Relaxed structures: Ge5Si

Films of Ge5Si were cut with (10-10) or (10-11) faces. Hydrogen caps every broken bond. Indices refer to the conventional cell of the ordered crystal (P-62m). On the hexagonal axes of the simpler crystal in which Si and Ge aren't told apart, (10-10) is of the type {11-20} and (10-11) is of the type {11-23}. The in-plane lattice was held at the bulk's, and all atoms relaxed.

Ge5Si (P-62m), relaxed in HSE06:
{"group": "P-62m", "cell": {"a": 6.88, "c": 6.554}, "sites": [["Ge", "4h", "1/3", "2/3", 0.3118], ["Ge", "6i", 0, 0.3262, 0.1885], ["Si", "2e", 0, 0, 0.3189]]}

Ge5Si (P-62m), relaxed in PBEsol:
{"group": "P-62m", "cell": {"a": 6.869, "c": 6.534}, "sites": [["Ge", "4h", "1/3", "2/3", 0.3116], ["Ge", "6i", 0, 0.3261, 0.1885], ["Si", "2e", 0, 0, 0.3189]]}

Ge5Si (P-62m), relaxed in r2SCAN:
{"group": "P-62m", "cell": {"a": 6.866, "c": 6.549}, "sites": [["Ge", "4h", "1/3", "2/3", 0.3119], ["Ge", "6i", 0, 0.3264, 0.1884], ["Si", "2e", 0, 0, 0.3187]]}

The (10-10) surface of Ge5Si (P-62m), 11.9 Å film, hydrogen-capped, relaxed in HSE06:
32
Lattice="6.88 0 0 0 6.5545 0 0 0 25.4937" pbc="T T F"
H 0.689 1.544 6.538
H 0.689 5.01 6.538
H 3.86 1.703 6.582
H 3.86 4.851 6.582
Ge 6.87 2.056 7.812
Ge 6.87 4.498 7.812
Ge 4.58 1.224 7.858
Ge 4.58 5.33 7.858
Ge 1.198 1.234 9.771
Si 3.439 2.09 9.774
Si 3.439 4.464 9.774
Ge 1.198 5.32 9.771
Ge 4.564 1.236 11.715
Ge 4.564 5.319 11.715
Ge 0.003 2.044 11.753
Ge 0.003 4.511 11.753
Ge 3.443 2.044 13.741
Ge 3.443 4.511 13.741
Ge 1.124 1.236 13.779
Ge 1.124 5.319 13.779
Ge 4.638 1.234 15.723
Si 6.879 2.09 15.719
Si 6.879 4.464 15.719
Ge 4.638 5.32 15.723
Ge 1.14 1.224 17.636
Ge 1.14 5.33 17.636
Ge 3.43 2.056 17.682
Ge 3.43 4.498 17.682
H 0.42 1.703 18.912
H 0.42 4.851 18.912
H 4.129 1.544 18.956
H 4.129 5.01 18.956

The (10-10) surface of Ge5Si (P-62m), 11.9 Å film, hydrogen-capped, relaxed in PBEsol:
32
Lattice="6.869 0 0 0 6.5341 0 0 0 25.4937" pbc="T T F"
H 0.694 1.529 6.546
H 0.694 5.005 6.546
H 3.848 1.707 6.589
H 3.848 4.827 6.589
Ge 6.859 2.048 7.826
Ge 6.859 4.486 7.826
Ge 4.573 1.222 7.871
Ge 4.573 5.312 7.871
Ge 1.196 1.231 9.779
Si 3.433 2.083 9.782
Si 3.433 4.451 9.782
Ge 1.196 5.303 9.779
Ge 4.557 1.232 11.717
Ge 4.557 5.302 11.717
Ge 0.002 2.037 11.755
Ge 0.002 4.497 11.755
Ge 3.436 2.037 13.739
Ge 3.436 4.497 13.739
Ge 1.122 1.232 13.777
Ge 1.122 5.302 13.777
Ge 4.63 1.231 15.714
Si 6.868 2.083 15.712
Si 6.868 4.451 15.712
Ge 4.63 5.303 15.714
Ge 1.138 1.222 17.623
Ge 1.138 5.312 17.623
Ge 3.425 2.048 17.668
Ge 3.425 4.486 17.668
H 4.129 1.529 18.948
H 0.414 1.707 18.905
H 0.414 4.827 18.905
H 4.129 5.005 18.948

The (10-10) surface of Ge5Si (P-62m), 11.9 Å film, hydrogen-capped, relaxed in r2SCAN:
32
Lattice="6.8664 0 0 0 6.5492 0 0 0 25.4937" pbc="T T F"
H 0.687 1.547 6.554
H 3.855 1.699 6.595
H 3.855 4.85 6.595
H 0.687 5.003 6.554
Ge 6.856 2.056 7.825
Ge 6.856 4.493 7.825
Ge 4.572 1.222 7.869
Ge 4.572 5.327 7.869
Ge 1.194 1.232 9.777
Si 3.431 2.088 9.781
Si 3.431 4.461 9.781
Ge 1.194 5.317 9.777
Ge 4.556 1.234 11.718
Ge 4.556 5.315 11.718
Ge 0.002 2.043 11.755
Ge 0.002 4.506 11.755
Ge 3.435 2.043 13.739
Ge 3.435 4.506 13.739
Ge 1.122 1.234 13.776
Ge 1.122 5.315 13.776
Ge 4.627 1.232 15.716
Si 6.865 2.088 15.713
Si 6.865 4.461 15.713
Ge 4.627 5.317 15.716
Ge 1.139 1.222 17.625
Ge 1.139 5.327 17.625
Ge 3.422 2.056 17.668
Ge 3.422 4.493 17.668
H 4.12 1.547 18.94
H 0.422 1.699 18.899
H 0.422 4.85 18.899
H 4.12 5.003 18.94

The (10-11) surface of Ge5Si (P-62m), 8.8 Å film, hydrogen-capped, relaxed in HSE06:
38
Lattice="9.5024 0.0027 0 -2.4924 6.4126 0 0 0 23.7068" pbc="T T F"
H 5.84 2.974 6.507
H 5.226 6.153 6.802
H 4.196 1.164 6.88
H 0.086 4.304 7.326
Ge 5.366 1.931 7.523
H 7.138 4.452 7.564
H 1.597 1.426 7.671
H 2.134 4.501 7.97
Ge 7.034 0.255 8.083
Ge -1.036 4.699 8.292
Si 1.439 0.59 8.899
Ge 3.172 4.896 9.036
Ge 4.482 2.919 9.575
Ge 8.72 0.941 9.726
Ge -1.074 3.294 10.29
Si 3.083 1.198 10.484
Ge 1.994 5.737 11.018
Ge 6.188 3.606 11.22
Ge 5.912 5.997 11.75
Ge 0.619 3.94 11.957
Ge 2.03 1.99 12.487
Ge 3.684 6.394 12.689
Si 5.946 2.311 13.223
Ge 0.586 0.249 13.417
Ge -0.53 4.728 13.981
Ge 3.752 2.635 14.132
Ge 3.383 4.978 14.671
Si 7.569 2.973 14.808
Ge -0.39 1.259 15.415
Ge 1.176 5.36 15.624
H 4.416 5.388 15.737
H 6.888 3.483 16.036
H 0.758 1.972 16.142
Ge 3.768 1.31 16.184
H 8.551 0.213 16.381
H 5.148 1.534 16.827
H 1.019 4.518 16.905
H 2.713 1.759 17.2

The (10-11) surface of Ge5Si (P-62m), 8.8 Å film, hydrogen-capped, relaxed in PBEsol:
38
Lattice="9.4804 0 0 -2.4884 6.4024 0 0 0 23.7068" pbc="T T F"
H 5.862 2.998 6.546
H 5.218 6.127 6.812
H 4.183 1.182 6.884
H 0.142 4.304 7.363
Ge 5.364 1.934 7.546
H 7.138 4.423 7.537
H 1.603 1.438 7.665
H 2.099 4.489 7.977
Ge 7.016 0.247 8.099
Ge -1.022 4.692 8.299
Si 1.439 0.591 8.902
Ge 3.154 4.883 9.044
Ge 4.471 2.915 9.587
Ge 8.702 0.937 9.73
Ge -1.073 3.29 10.29
Si 3.076 1.196 10.489
Ge 1.986 5.726 11.022
Ge 6.175 3.602 11.222
Ge 5.899 5.987 11.749
Ge 0.613 3.932 11.957
Ge 2.021 1.987 12.485
Ge 3.675 6.383 12.685
Si 5.931 2.305 13.218
Ge 0.585 0.249 13.417
Ge -0.532 4.717 13.977
Ge 3.741 2.632 14.12
Ge 3.383 4.972 14.663
Si 7.546 2.965 14.805
Ge -0.4 1.249 15.408
Ge 1.177 5.348 15.608
H 4.428 5.394 15.73
H 6.854 3.478 16.042
Ge 3.745 1.305 16.161
H 0.755 1.942 16.169
H 8.484 0.177 16.344
H 5.124 1.548 16.823
H 1.021 4.496 16.895
H 2.659 1.753 17.16

The (10-11) surface of Ge5Si (P-62m), 8.8 Å film, hydrogen-capped, relaxed in r2SCAN:
38
Lattice="9.4889 0.0047 0 -2.4875 6.4 0 0 0 23.7068" pbc="T T F"
H 5.801 2.949 6.503
H 5.213 6.144 6.814
H 4.182 1.137 6.918
H 0.035 4.277 7.308
Ge 5.349 1.92 7.537
H 7.091 4.449 7.614
H 1.585 1.428 7.673
H 2.129 4.492 7.979
Ge 7.021 0.256 8.093
Ge -1.051 4.687 8.301
Si 1.434 0.59 8.9
Ge 3.165 4.886 9.041
Ge 4.475 2.916 9.58
Ge 8.705 0.94 9.729
Ge -1.072 3.286 10.294
Si 3.077 1.197 10.485
Ge 1.992 5.726 11.02
Ge 6.18 3.6 11.22
Ge 5.906 5.986 11.751
Ge 0.619 3.931 11.956
Ge 2.028 1.986 12.487
Ge 3.681 6.382 12.687
Si 5.939 2.309 13.222
Ge 0.587 0.247 13.413
Ge -0.526 4.719 13.978
Ge 3.747 2.633 14.127
Ge 3.383 4.97 14.665
Si 7.561 2.971 14.807
Ge -0.375 1.266 15.405
Ge 1.179 5.352 15.613
H 4.413 5.38 15.728
H 6.883 3.487 16.034
H 0.782 1.997 16.093
Ge 3.775 1.308 16.17
H 8.59 0.236 16.399
H 5.165 1.519 16.789
H 1.023 4.515 16.893
H 2.747 1.762 17.204
